Relaxed structures: PbSnS2

In PbSnS2, every S atom was replaced by Se or Te. Each began in the structure of PbSnS2, and the atoms and the lattice relaxed within its symmetry.

PbSnS2 (Pmm2), relaxed in PBEsol (our DFT code):
{"group": "Pmm2", "cell": {"a": 4.116, "b": 5.823, "c": 4.152}, "sites": [["Pb", "1a", 0, 0, 0.2608], ["S", "1b", 0, 0.5, 0.217], ["S", "1c", 0.5, 0, 0.7531], ["Sn", "1d", 0.5, 0.5, 0.7691]]}

PbSnSe2 (Pmm2), relaxed in PBEsol (our DFT code):
{"group": "Pmm2", "cell": {"a": 4.264, "b": 6.027, "c": 4.274}, "sites": [["Pb", "1a", 0, 0, 0.2549], ["Se", "1b", 0, 0.5, 0.2338], ["Se", "1c", 0.5, 0, 0.7481], ["Sn", "1d", 0.5, 0.5, 0.7632]]}

PbSnSe2 (Pmm2), relaxed in LAK (VASP) (doubtful: it relaxed to a cell whose proportions differ from the given one's by over 8%):
{"group": "Pmm2", "cell": {"a": 4.321, "b": 6.24, "c": 4.707}, "sites": [["Pb", "1a", 0, 0, 0.2978], ["Se", "1b", 0, 0.5, 0.1824], ["Se", "1c", 0.5, 0, 0.7262], ["Sn", "1d", 0.5, 0.5, 0.7937]]}

PbSnTe2 (Pmm2), relaxed in PBEsol (our DFT code):
{"group": "Pmm2", "cell": {"a": 4.502, "b": 6.37, "c": 4.505}, "sites": [["Pb", "1a", 0, 0, 0.2508], ["Sn", "1d", 0.5, 0.5, 0.7597], ["Te", "1b", 0, 0.5, 0.2434], ["Te", "1c", 0.5, 0, 0.7461]]}

PbSnTe2 (Pmm2), relaxed in LDA (GPAW):
{"group": "Pmm2", "cell": {"a": 4.448, "b": 6.295, "c": 4.453}, "sites": [["Pb", "1a", 0, 0, 0.2513], ["Sn", "1d", 0.5, 0.5, 0.7576], ["Te", "1b", 0, 0.5, 0.2444], ["Te", "1c", 0.5, 0, 0.7468]]}

PbSnTe2 (Pmm2), relaxed in LAK (VASP) (doubtful: it relaxed to a cell whose proportions differ from the given one's by over 8%):
{"group": "Pmm2", "cell": {"a": 4.586, "b": 6.609, "c": 5.05}, "sites": [["Pb", "1a", 0, 0, 0.2989], ["Sn", "1d", 0.5, 0.5, 0.7942], ["Te", "1b", 0, 0.5, 0.1874], ["Te", "1c", 0.5, 0, 0.7196]]}

PbSnSe2 (Pmmm), held on the lattice of PbSnS2, relaxed in PBEsol (our DFT code):
{"group": "Pmmm", "cell": {"a": 4.115, "b": 4.154, "c": 5.823}, "sites": [["Pb", "1e", 0, 0.5, 0], ["Se", "1b", 0.5, 0, 0], ["Se", "1g", 0, 0.5, 0.5], ["Sn", "1d", 0.5, 0, 0.5]]}

PbSnSe2 (Pmmm), held on the lattice of PbSnS2, relaxed in LDA (GPAW):
{"group": "Pmmm", "cell": {"a": 4.073, "b": 4.098, "c": 5.76}, "sites": [["Pb", "1e", 0, 0.5, 0], ["Se", "1b", 0.5, 0, 0], ["Se", "1g", 0, 0.5, 0.5], ["Sn", "1d", 0.5, 0, 0.5]]}

PbSnSe2 (Pmmm), held on the lattice of PbSnS2, relaxed in LAK (VASP) (doubtful: it relaxed to a cell whose proportions differ from the given one's by over 8%):
{"group": "Pmmm", "cell": {"a": 4.142, "b": 4.647, "c": 6.016}, "sites": [["Pb", "1e", 0, 0.5, 0], ["Se", "1b", 0.5, 0, 0], ["Se", "1g", 0, 0.5, 0.5], ["Sn", "1d", 0.5, 0, 0.5]]}
